Relaxed structures: RuIrNi3Al5

The Ru and Ir atoms of RuIrNi3Al5 were arranged in different patterns on the sites that they share. All patterns used one cell of 20 atoms with 4 of these sites, and the atoms and the lattice relaxed.

RuIrNi3Al5 (P1), relaxed in r2SCAN:
20
Lattice="5.7108 -1.9891 0.0158 1.9765 1.9897 5.9394 0 -7.9562 -0.0009" pbc="T T T"
Ni 5.71 -5.967 0.019
Ni 5.71 -1.989 0.019
Al 3.428 -5.967 0.91
Al 3.428 -1.989 0.91
Al 0.536 -5.967 1.338
Al 0.536 -1.989 1.339
Ni 1.96 -7.956 1.467
Ni 1.96 -3.978 1.467
Ir 5.353 -5.967 2.687
Ir 5.353 -1.989 2.687
Al 3.837 -3.978 2.985
Al 3.837 0 2.985
Ru 2.327 -5.966 3.258
Ru 2.327 -1.988 3.259
Ni 5.741 -3.978 4.481
Ni 5.741 0 4.481
Al 7.167 -5.967 4.627
Al 7.166 -1.988 4.627
Al 4.246 -5.967 5.036
Al 4.246 -1.989 5.037

RuIrNi3Al5 (P1), relaxed in PBEsol:
20
Lattice="5.6951 -1.987 0.0277 1.9836 1.9877 5.9341 0.0001 -7.9479 -0.001" pbc="T T T"
Ni 5.693 -5.961 0.031
Ni 5.693 -1.987 0.032
Al 3.427 -5.96 0.916
Al 3.427 -1.987 0.916
Al 0.538 -5.961 1.331
Al 0.538 -1.987 1.332
Ni 1.961 -7.947 1.475
Ni 1.961 -3.974 1.476
Ir 5.349 -5.961 2.7
Ir 5.349 -1.987 2.7
Al 3.833 -3.974 2.986
Al 3.833 0 2.986
Ru 2.324 -5.96 3.254
Ru 2.324 -1.986 3.255
Ni 5.732 -3.974 4.479
Ni 5.732 0 4.48
Al 7.157 -5.96 4.639
Al 7.157 -1.986 4.64
Al 4.237 -5.961 5.038
Al 4.237 -1.987 5.038

RuIrNi3Al5 (P-1), P-1 order with 67% unlike pairs, relaxed in PBEsol:
{"group": "P-1", "cell": {"a": 6.037, "b": 6.56, "c": 7.955, "alpha": 107.69, "beta": 109.15, "gamma": 100.99}, "sites": [["Al", "1a", 0, 0, 0], ["Al", "1b", 0, 0, 0.5], ["Al", "2i", 0.0476, 0.3492, 0.8489], ["Al", "2i", 0.0521, 0.3462, 0.3497], ["Al", "2i", 0.483, 0.7227, 0.3024], ["Al", "2i", 0.4868, 0.726, 0.8026], ["Ir", "2i", 0.2802, 0.0508, 0.8309], ["Ni", "1e", 0.5, 0.5, 0], ["Ni", "1h", 0.5, 0.5, 0.5], ["Ni", "2i", 0.2428, 0.7472, 0.4984], ["Ni", "2i", 0.2449, 0.7499, 0.9978], ["Ru", "2i", 0.2831, 0.0464, 0.3336]]}

RuIrNi3Al5 (P-1), P-1 order with 33% unlike pairs, relaxed in r2SCAN:
{"group": "P-1", "cell": {"a": 6.067, "b": 6.558, "c": 7.959, "alpha": 107.66, "beta": 109.25, "gamma": 100.83}, "sites": [["Al", "2i", 0.0037, 0.0004, 0.248], ["Al", "2i", 0.046, 0.3485, 0.601], ["Al", "2i", 0.0513, 0.3468, 0.0979], ["Al", "2i", 0.48, 0.7208, 0.0498], ["Al", "2i", 0.4892, 0.7303, 0.555], ["Ir", "2i", 0.278, 0.052, 0.5868], ["Ni", "2i", 0.2407, 0.7455, 0.7451], ["Ni", "2i", 0.2476, 0.75, 0.2507], ["Ni", "2i", 0.4986, 0.5006, 0.7486], ["Ru", "2i", 0.2844, 0.0474, 0.0792]]}

RuIrNi3Al5 (P-1), P-1 order with 33% unlike pairs, relaxed in PBEsol:
{"group": "P-1", "cell": {"a": 6.049, "b": 6.556, "c": 7.95, "alpha": 107.65, "beta": 109.28, "gamma": 100.98}, "sites": [["Al", "2i", 0.0034, 0.0005, 0.2478], ["Al", "2i", 0.0475, 0.3488, 0.6014], ["Al", "2i", 0.0523, 0.3467, 0.0982], ["Al", "2i", 0.4801, 0.7202, 0.0496], ["Al", "2i", 0.4885, 0.7285, 0.5544], ["Ir", "2i", 0.2786, 0.0507, 0.5862], ["Ni", "2i", 0.2407, 0.7468, 0.7455], ["Ni", "2i", 0.2472, 0.7508, 0.2507], ["Ni", "2i", 0.4985, 0.5005, 0.7487], ["Ru", "2i", 0.285, 0.0469, 0.0796]]}
